Relaxed structures: ZrSc15Pt8Zn4

A second Zr atom was put on Sc sites at different distances from the first, in Zr-doped Sc4Pt2Zn. All runs used one cell of 28 atoms, in which the atoms and the lattice relaxed.

ZrSc15Pt8Zn4 (R3m), relaxed in r2SCAN:
{"group": "R3m", "cell": {"a": 9.236, "c": 22.436}, "sites": [["Pt", "3a", 0, 0, 0.2504], ["Pt", "3a", 0, 0, 0.7486], ["Pt", "9b", 0.0066, 0.5033, 0.7494], ["Pt", "9b", 0.1668, 0.3337, 0.5847], ["Sc", "3a", 0, 0, 0.3814], ["Sc", "3a", 0, 0, 0.6211], ["Sc", "3a", 0, 0, 0.8722], ["Sc", "9b", 0.0016, 0.5008, 0.3787], ["Sc", "9b", 0.1672, 0.3344, 0.9531], ["Sc", "9b", 0.1683, 0.3366, 0.4614], ["Sc", "9b", 0.1695, 0.3389, 0.2055], ["Zn", "3a", 0, 0, 0.9994], ["Zn", "9b", 0.0025, 0.5013, 0.0001], ["Zr", "3a", 0, 0, 0.1286]]}

ZrSc15Pt8Zn4 (R3m), relaxed in PBEsol:
{"group": "R3m", "cell": {"a": 9.171, "c": 22.213}, "sites": [["Pt", "3a", 0, 0, 0.2513], ["Pt", "3a", 0, 0, 0.7482], ["Pt", "9b", 0.0065, 0.5032, 0.7488], ["Pt", "9b", 0.1669, 0.3337, 0.5852], ["Sc", "3a", 0, 0, 0.3819], ["Sc", "3a", 0, 0, 0.6207], ["Sc", "3a", 0, 0, 0.8719], ["Sc", "9b", 0.0015, 0.5008, 0.379], ["Sc", "9b", 0.1672, 0.3343, 0.9526], ["Sc", "9b", 0.1684, 0.3367, 0.4617], ["Sc", "9b", 0.1696, 0.3391, 0.2051], ["Zn", "3a", 0, 0, 0.9995], ["Zn", "9b", 0.0029, 0.5014, 0], ["Zr", "3a", 0, 0, 0.1291]]}

ZrSc7Pt4Zn2 (C2/m), close pair, relaxed in r2SCAN:
{"group": "C2/m", "cell": {"a": 15.926, "b": 9.247, "c": 9.202, "beta": 125.08}, "sites": [["Pt", "4i", 0.0013, 0, 0.7494], ["Pt", "4i", 0.0029, 0.5, 0.759], ["Pt", "8j", 0.2491, 0.2542, 0.247], ["Sc", "4i", 0.1209, 0, 0.1245], ["Sc", "4i", 0.1267, 0, 0.6213], ["Sc", "4i", 0.1307, 0.5, 0.6159], ["Sc", "8j", 0.1204, 0.2495, 0.8779], ["Sc", "8j", 0.1284, 0.2427, 0.3739], ["Zn", "4h", 0, 0.2533, 0.5], ["Zn", "4i", 0.2488, 0.5, 0.9956], ["Zr", "4i", 0.1248, 0.5, 0.1343]]}

ZrSc7Pt4Zn2 (C2/m), close pair, relaxed in PBEsol:
{"group": "C2/m", "cell": {"a": 15.761, "b": 9.186, "c": 9.115, "beta": 124.92}, "sites": [["Pt", "4i", 0.0018, 0, 0.7491], ["Pt", "4i", 0.004, 0.5, 0.7573], ["Pt", "8j", 0.2497, 0.254, 0.2464], ["Sc", "4i", 0.1206, 0, 0.1248], ["Sc", "4i", 0.1272, 0, 0.6207], ["Sc", "4i", 0.1313, 0.5, 0.6157], ["Sc", "8j", 0.1201, 0.2494, 0.8784], ["Sc", "8j", 0.1288, 0.2429, 0.3734], ["Zn", "4h", 0, 0.2537, 0.5], ["Zn", "4i", 0.2485, 0.5, 0.9957], ["Zr", "4i", 0.124, 0.5, 0.1345]]}

ZrSc7Pt4Zn2 (Cm), middle pair, relaxed in r2SCAN:
{"group": "Cm", "cell": {"a": 15.885, "b": 9.254, "c": 9.19, "beta": 124.93}, "sites": [["Pt", "2a", 0.2431, 0, 0.2449], ["Pt", "2a", 0.2491, 0.5, 0.2514], ["Pt", "2a", 0.2491, 0, 0.7463], ["Pt", "2a", 0.2519, 0.5, 0.7492], ["Pt", "4b", 0.0009, 0.2452, 0.7532], ["Pt", "4b", 0.0027, 0.2474, 0.2503], ["Sc", "2a", 0.1213, 0.5, 0.3775], ["Sc", "2a", 0.1285, 0.5, 0.8758], ["Sc", "2a", 0.3694, 0.5, 0.1231], ["Sc", "2a", 0.3747, 0, 0.1356], ["Sc", "2a", 0.3779, 0.5, 0.6202], ["Sc", "2a", 0.3821, 0, 0.6177], ["Sc", "4b", 0.1214, 0.2582, 0.6274], ["Sc", "4b", 0.1294, 0.2522, 0.1207], ["Sc", "4b", 0.37, 0.2484, 0.8801], ["Sc", "4b", 0.3781, 0.2547, 0.3715], ["Zn", "2a", 0.4976, 0, 0.9974], ["Zn", "2a", 0.4995, 0.5, 0.999], ["Zn", "4b", 0.2516, 0.2496, 0.5018], ["Zr", "2a", 0.1196, 0, 0.3822], ["Zr", "2a", 0.1281, 0, 0.8695]]}

ZrSc7Pt4Zn2 (Cm), middle pair, relaxed in PBEsol:
{"group": "Cm", "cell": {"a": 15.723, "b": 9.193, "c": 9.104, "beta": 124.76}, "sites": [["Pt", "2a", 0.2426, 0, 0.2457], ["Pt", "2a", 0.2485, 0.5, 0.252], ["Pt", "2a", 0.2504, 0, 0.7459], ["Pt", "2a", 0.2526, 0.5, 0.7487], ["Pt", "4b", 0.0001, 0.2453, 0.7538], ["Pt", "4b", 0.0031, 0.2477, 0.2496], ["Sc", "2a", 0.1207, 0.5, 0.3781], ["Sc", "2a", 0.1291, 0.5, 0.8754], ["Sc", "2a", 0.3692, 0.5, 0.1236], ["Sc", "2a", 0.3741, 0, 0.1359], ["Sc", "2a", 0.3784, 0.5, 0.6198], ["Sc", "2a", 0.3825, 0, 0.6172], ["Sc", "4b", 0.121, 0.258, 0.6278], ["Sc", "4b", 0.1298, 0.252, 0.1203], ["Sc", "4b", 0.3696, 0.2486, 0.8807], ["Sc", "4b", 0.3784, 0.2546, 0.3712], ["Zn", "2a", 0.4975, 0, 0.9971], ["Zn", "2a", 0.4994, 0.5, 0.9985], ["Zn", "4b", 0.2517, 0.2496, 0.5021], ["Zr", "2a", 0.1192, 0, 0.3824], ["Zr", "2a", 0.1285, 0, 0.8689]]}

ZrSc7Pt4Zn2 (R-3m), far pair, relaxed in r2SCAN:
{"group": "R-3m", "cell": {"a": 9.236, "c": 22.514}, "sites": [["Pt", "6c", 0, 0, 0.2497], ["Pt", "18h", 0.0069, 0.5035, 0.7497], ["Sc", "6c", 0, 0, 0.38], ["Sc", "18h", 0.0027, 0.5014, 0.3789], ["Sc", "18h", 0.0029, 0.5014, 0.1275], ["Zn", "3a", 0, 0, 0], ["Zn", "9e", 0, 0.5, 0], ["Zr", "6c", 0, 0, 0.1283]]}

ZrSc7Pt4Zn2 (R-3m), far pair, relaxed in PBEsol:
{"group": "R-3m", "cell": {"a": 9.172, "c": 22.278}, "sites": [["Pt", "6c", 0, 0, 0.2507], ["Pt", "18h", 0.0067, 0.5034, 0.7491], ["Sc", "6c", 0, 0, 0.3805], ["Sc", "18h", 0.0025, 0.5012, 0.3793], ["Sc", "18h", 0.0027, 0.5013, 0.1279], ["Zn", "3a", 0, 0, 0], ["Zn", "9e", 0, 0.5, 0], ["Zr", "6c", 0, 0, 0.1287]]}
